Relaxed structures: In6PAs5

In In6PAs5, one As atom in 10 (site 4 of 5) was replaced by Se or Sb. All runs used one cell of 24 atoms, in which the atoms and the lattice relaxed.

In6PAs5 (Pm), relaxed in PBEsol (VASP):
{"group": "Pm", "cell": {"a": 7.422, "b": 4.283, "c": 10.487, "beta": 90.0}, "sites": [["As", "1a", 0.0005, 0, 0.0003], ["As", "1a", 0.3347, 0, 0.3301], ["As", "1a", 0.6649, 0, 0.6697], ["As", "1b", 0.1686, 0.5, 0.6662], ["As", "1b", 0.8321, 0.5, 0.333], ["In", "1a", 0.0001, 0, 0.7496], ["In", "1a", 0.3397, 0, 0.0789], ["In", "1a", 0.6657, 0, 0.4187], ["In", "1b", 0.1675, 0.5, 0.4147], ["In", "1b", 0.5, 0.5, 0.7568], ["In", "1b", 0.8268, 0.5, 0.0813], ["P", "1b", 0.4995, 0.5, 0.0007]]}

In6PAs5 (Pm), relaxed in revPBE+D3(BJ) (CP2K):
{"group": "Pm", "cell": {"a": 7.423, "b": 4.283, "c": 10.489, "beta": 90.0}, "sites": [["As", "1a", 0.0006, 0, 0.0004], ["As", "1a", 0.3346, 0, 0.3298], ["As", "1a", 0.6647, 0, 0.6697], ["As", "1b", 0.1687, 0.5, 0.6661], ["As", "1b", 0.832, 0.5, 0.3331], ["In", "1a", 0, 0, 0.7496], ["In", "1a", 0.3398, 0, 0.0786], ["In", "1a", 0.6655, 0, 0.4187], ["In", "1b", 0.1676, 0.5, 0.4147], ["In", "1b", 0.4999, 0.5, 0.7569], ["In", "1b", 0.8269, 0.5, 0.0814], ["P", "1b", 0.4996, 0.5, 0.0009]]}

Se substituting for As (site 4 of 5) in In6PAs5 (Pm), 1 in 10, relaxed in r2SCAN (VASP):
24
Lattice="-7.4999 4.3189 -0.0086 7.4999 4.3189 0.0086 -0.0121 4.3189 -10.5529" pbc="T T T"
P -3.763 6.478 -10.552
As -0.001 4.329 -10.535
P 3.727 6.478 -10.536
As -0.001 8.628 -10.535
In -1.313 10.797 -9.811
In -1.322 6.478 -9.719
In -4.959 8.632 -9.748
In 2.541 8.644 -9.739
As -1.245 6.478 -7.055
As 2.492 8.623 -7.082
As -5.008 8.652 -7.091
Se 6.235 6.478 -7.038
In -2.562 4.392 -6.109
In -6.17 6.478 -6.146
In 1.25 6.478 -6.144
In -2.562 8.565 -6.109
As 1.256 2.159 -3.503
As -2.508 4.318 -3.476
As 4.991 4.32 -3.468
As 1.259 6.478 -3.502
In -0.001 4.321 -2.632
In -3.759 6.478 -2.572
In 3.743 6.478 -2.568
In -0.001 8.636 -2.632

Se substituting for As (site 4 of 5) in In6PAs5 (Pm), 1 in 10, relaxed in PBEsol (VASP):
24
Lattice="-7.4727 4.3017 -0.0101 7.4727 4.3017 0.0101 -0.0142 4.3017 -10.5136" pbc="T T T"
As -0.002 4.314 -10.495
P -3.753 6.453 -10.513
P 3.711 6.453 -10.497
As -0.002 8.592 -10.495
In -1.312 10.754 -9.77
In -1.323 6.453 -9.684
In -4.941 8.597 -9.718
In 2.531 8.61 -9.707
As -4.991 8.621 -7.07
As 2.482 8.586 -7.06
As -1.239 6.453 -7.032
Se 6.212 6.453 -7.008
In -2.554 4.374 -6.087
In -6.148 6.453 -6.126
In 1.244 6.453 -6.119
In -2.554 8.531 -6.087
As 1.25 2.151 -3.487
As -2.501 4.299 -3.462
As 4.972 4.304 -3.452
As 1.255 6.453 -3.487
In -0.003 4.306 -2.621
In -3.745 6.453 -2.562
In 3.727 6.453 -2.554
In -0.003 8.599 -2.621

Se substituting for As (site 4 of 5) in In6PAs5 (Pm), 1 in 10, relaxed in revPBE+D3(BJ) (CP2K):
24
Lattice="-7.4772 4.3041 -0.0103 7.4772 4.3041 0.0103 -0.0146 4.3041 -10.5136" pbc="T T T"
As 0.001 4.316 -10.491
P -3.756 6.456 -10.513
P 3.713 6.456 -10.494
As 0.001 8.597 -10.491
In -1.313 10.76 -9.772
In -1.325 6.456 -9.689
In -4.941 8.602 -9.718
In 2.536 8.614 -9.708
As -4.994 8.626 -7.072
As 2.483 8.59 -7.062
As -1.243 6.456 -7.034
Se 6.211 6.456 -7.009
In -2.557 4.376 -6.083
In -6.157 6.456 -6.133
In 1.242 6.456 -6.122
In -2.557 8.536 -6.083
As -2.501 4.303 -3.457
As -6.225 6.456 -3.502
As 1.256 6.456 -3.488
As 4.976 4.305 -3.447
In 0 4.306 -2.62
In -3.75 6.456 -2.56
In 3.729 6.456 -2.556
In 0 8.606 -2.62

Sb substituting for As (site 4 of 5) in In6PAs5 (Pm), 1 in 10, relaxed in r2SCAN (VASP):
24
Lattice="-7.4888 4.3232 -0.0015 7.4888 4.3232 0.0015 -0.0022 4.3232 -10.5783" pbc="T T T"
P -3.751 6.485 -10.575
P 3.716 6.485 -10.563
In -1.293 10.808 -9.855
In -1.302 6.485 -9.72
In -4.95 8.637 -9.737
In 2.539 8.655 -9.735
As -1.256 6.485 -7.055
As 2.506 8.639 -7.083
As -4.983 8.654 -7.084
Sb -1.257 10.808 -7.068
In -6.137 6.485 -6.166
In 1.251 6.485 -6.18
In -2.549 4.403 -6.1
In -2.549 8.567 -6.1
As -2.52 4.341 -3.459
As 4.969 4.305 -3.458
As -6.209 6.485 -3.533
As 1.259 6.485 -3.528
In 0.007 4.311 -2.671
In 0.007 8.658 -2.671
In 3.741 6.485 -2.581
In -3.763 6.485 -2.539
As 0.014 0.02 -0.031
As 0.014 4.303 -0.031

Sb substituting for As (site 4 of 5) in In6PAs5 (Pm), 1 in 10, relaxed in PBEsol (VASP):
24
Lattice="-7.4644 4.3083 -0.0011 7.4644 4.3083 0.0011 -0.0016 4.3083 -10.5481" pbc="T T T"
P -3.738 6.462 -10.544
P 3.703 6.462 -10.532
In -1.291 10.771 -9.832
In -1.301 6.462 -9.692
In -4.931 8.607 -9.712
In 2.534 8.626 -9.711
As -4.965 8.626 -7.067
As 2.499 8.607 -7.066
Sb -1.253 10.771 -7.052
As -1.25 6.462 -7.036
In -6.116 6.462 -6.151
In 1.248 6.462 -6.16
In -2.541 4.388 -6.078
In -2.541 8.537 -6.078
As -6.188 6.462 -3.526
As 1.256 6.462 -3.517
As -2.512 4.326 -3.447
As 4.953 4.291 -3.446
In 0.007 4.296 -2.663
In 0.007 8.629 -2.663
In 3.729 6.462 -2.568
In -3.752 6.462 -2.528
As 0.014 0.021 -0.03
As 0.014 4.287 -0.03

Sb substituting for As (site 4 of 5) in In6PAs5 (Pm), 1 in 10, relaxed in revPBE+D3(BJ) (CP2K):
24
Lattice="-7.4659 4.3094 -0.0013 7.4659 4.3094 0.0013 -0.0018 4.3094 -10.553" pbc="T T T"
P -3.738 6.464 -10.551
P 3.702 6.464 -10.53
In -1.288 10.773 -9.838
In -1.301 6.464 -9.697
In -4.931 8.607 -9.72
In 2.535 8.631 -9.719
As -4.967 8.631 -7.075
As 2.499 8.606 -7.074
Sb -1.255 10.773 -7.055
As -1.252 6.464 -7.041
In -6.114 6.464 -6.158
In 1.246 6.464 -6.163
In -2.544 4.391 -6.077
In -2.544 8.537 -6.077
As -6.189 6.464 -3.53
As 1.257 6.464 -3.52
As -2.513 4.329 -3.444
As 4.952 4.289 -3.443
In 0.008 4.297 -2.665
In 0.008 8.631 -2.665
In 3.73 6.464 -2.572
In -3.756 6.464 -2.521
As 0.017 0.023 -0.029
As 0.017 4.286 -0.029
